Relaxed structures: Nb3Si

In Nb3Si, one Nb atom in 24 was replaced by Hf or Ta. All runs used one cell of 32 atoms, in which the atoms and the lattice relaxed.

Nb3Si (Pm-3n), relaxed in SG4 (VASP):
{"group": "Pm-3n", "cell": {"a": 5.059}, "sites": [["Nb", "6d", 0, 0.25, 0.5], ["Si", "2a", 0, 0, 0]]}

Nb3Si (Pm-3n), relaxed in r2SCAN+D3(BJ) (our DFT code):
{"group": "Pm-3n", "cell": {"a": 5.07}, "sites": [["Nb", "6d", 0, 0.25, 0.5], ["Si", "2a", 0, 0, 0]]}

Hf substituting for Nb in Nb3Si (Pm-3n), 1 in 24, relaxed in r2SCAN (our DFT code):
{"group": "I-4m2", "cell": {"a": 10.208, "c": 10.242}, "sites": [["Hf", "2d", 0, 0.5, 0.75], ["Nb", "2a", 0, 0, 0], ["Nb", "2b", 0, 0, 0.5], ["Nb", "2c", 0, 0.5, 0.25], ["Nb", "4e", 0, 0, 0.2494], ["Nb", "4f", 0, 0.5, 0.008], ["Nb", "16j", 0.1241, 0.2497, 0.6229], ["Nb", "16j", 0.1252, 0.2491, 0.1259], ["Si", "8i", 0, 0.2478, 0.8766], ["Si", "8i", 0, 0.2479, 0.374]]}

Hf substituting for Nb in Nb3Si (Pm-3n), 1 in 24, relaxed in PBEsol (our DFT code):
{"group": "I-4m2", "cell": {"a": 10.138, "c": 10.16}, "sites": [["Hf", "2d", 0, 0.5, 0.75], ["Nb", "2a", 0, 0, 0], ["Nb", "2b", 0, 0, 0.5], ["Nb", "2c", 0, 0.5, 0.25], ["Nb", "4e", 0, 0, 0.2496], ["Nb", "4f", 0, 0.5, 0.0069], ["Nb", "16j", 0.1246, 0.2497, 0.6233], ["Nb", "16j", 0.1252, 0.2491, 0.1258], ["Si", "8i", 0, 0.2478, 0.8766], ["Si", "8i", 0, 0.2483, 0.3743]]}

Hf substituting for Nb in Nb3Si (Pm-3n), 1 in 24, relaxed in SG4 (VASP):
{"group": "I-4m2", "cell": {"a": 10.132, "c": 10.155}, "sites": [["Hf", "2d", 0, 0.5, 0.75], ["Nb", "2a", 0, 0, 0], ["Nb", "2b", 0, 0, 0.5], ["Nb", "2c", 0, 0.5, 0.25], ["Nb", "4e", 0, 0, 0.2497], ["Nb", "4f", 0, 0.5, 0.0065], ["Nb", "16j", 0.1246, 0.2496, 0.6233], ["Nb", "16j", 0.1251, 0.2492, 0.1258], ["Si", "8i", 0, 0.2477, 0.8766], ["Si", "8i", 0, 0.2483, 0.3744]]}

Hf substituting for Nb in Nb3Si (Pm-3n), 1 in 24, relaxed in r2SCAN+D3(BJ) (our DFT code):
{"group": "I-4m2", "cell": {"a": 10.151, "c": 10.188}, "sites": [["Hf", "2d", 0, 0.5, 0.75], ["Nb", "2a", 0, 0, 0], ["Nb", "2b", 0, 0, 0.5], ["Nb", "2c", 0, 0.5, 0.25], ["Nb", "4e", 0, 0, 0.2494], ["Nb", "4f", 0, 0.5, 0.008], ["Nb", "16j", 0.124, 0.2499, 0.623], ["Nb", "16j", 0.125, 0.2489, 0.126], ["Si", "8i", 0, 0.2477, 0.3742], ["Si", "8i", 0, 0.2482, 0.8764]]}

Hf substituting for Nb in Nb3Si (Pm-3n), 1 in 24, relaxed in HSE06 (our DFT code) (doubtful: the cells may differ in a second way, such as a distortion that only some of them made, so their differences needn't come from the stated change):
{"group": "I-4m2", "cell": {"a": 10.136, "c": 10.301}, "sites": [["Hf", "2d", 0, 0.5, 0.75], ["Nb", "2a", 0, 0, 0], ["Nb", "2b", 0, 0, 0.5], ["Nb", "2c", 0, 0.5, 0.25], ["Nb", "4e", 0, 0, 0.2488], ["Nb", "4f", 0, 0.5, 0.0112], ["Nb", "16j", 0.1199, 0.2494, 0.6215], ["Nb", "16j", 0.1233, 0.2484, 0.1265], ["Si", "8i", 0, 0.2468, 0.8778], ["Si", "8i", 0, 0.2471, 0.373]]}

Ta substituting for Nb in Nb3Si (Pm-3n), 1 in 24, relaxed in r2SCAN (our DFT code):
{"group": "I-4m2", "cell": {"a": 10.189, "c": 10.213}, "sites": [["Nb", "2a", 0, 0, 0], ["Nb", "2b", 0, 0, 0.5], ["Nb", "2c", 0, 0.5, 0.25], ["Nb", "4e", 0, 0, 0.2492], ["Nb", "4f", 0, 0.5, 0.0032], ["Nb", "16j", 0.1242, 0.251, 0.6251], ["Nb", "16j", 0.1252, 0.2495, 0.1251], ["Si", "8i", 0, 0.2495, 0.3748], ["Si", "8i", 0, 0.2514, 0.8752], ["Ta", "2d", 0, 0.5, 0.75]]}

Ta substituting for Nb in Nb3Si (Pm-3n), 1 in 24, relaxed in PBEsol (our DFT code):
{"group": "I-4m2", "cell": {"a": 10.116, "c": 10.136}, "sites": [["Nb", "2a", 0, 0, 0], ["Nb", "2b", 0, 0, 0.5], ["Nb", "2c", 0, 0.5, 0.25], ["Nb", "4e", 0, 0, 0.2494], ["Nb", "4f", 0, 0.5, 0.003], ["Nb", "16j", 0.1244, 0.2509, 0.6251], ["Nb", "16j", 0.1252, 0.2495, 0.1251], ["Si", "8i", 0, 0.2495, 0.3749], ["Si", "8i", 0, 0.251, 0.8753], ["Ta", "2d", 0, 0.5, 0.75]]}

Ta substituting for Nb in Nb3Si (Pm-3n), 1 in 24, relaxed in SG4 (VASP):
{"group": "I-4m2", "cell": {"a": 10.112, "c": 10.133}, "sites": [["Nb", "2a", 0, 0, 0], ["Nb", "2b", 0, 0, 0.5], ["Nb", "2c", 0, 0.5, 0.25], ["Nb", "4e", 0, 0, 0.2495], ["Nb", "4f", 0, 0.5, 0.0029], ["Nb", "16j", 0.1245, 0.2509, 0.625], ["Nb", "16j", 0.1252, 0.2495, 0.1251], ["Si", "8i", 0, 0.2496, 0.3747], ["Si", "8i", 0, 0.2507, 0.8754], ["Ta", "2d", 0, 0.5, 0.75]]}

Ta substituting for Nb in Nb3Si (Pm-3n), 1 in 24, relaxed in r2SCAN+D3(BJ) (our DFT code):
{"group": "I-4m2", "cell": {"a": 10.133, "c": 10.158}, "sites": [["Nb", "2a", 0, 0, 0], ["Nb", "2b", 0, 0, 0.5], ["Nb", "2c", 0, 0.5, 0.25], ["Nb", "4e", 0, 0, 0.2492], ["Nb", "4f", 0, 0.5, 0.0033], ["Nb", "16j", 0.1241, 0.251, 0.625], ["Nb", "16j", 0.1252, 0.2495, 0.1251], ["Si", "8i", 0, 0.2495, 0.3746], ["Si", "8i", 0, 0.2512, 0.8754], ["Ta", "2d", 0, 0.5, 0.75]]}
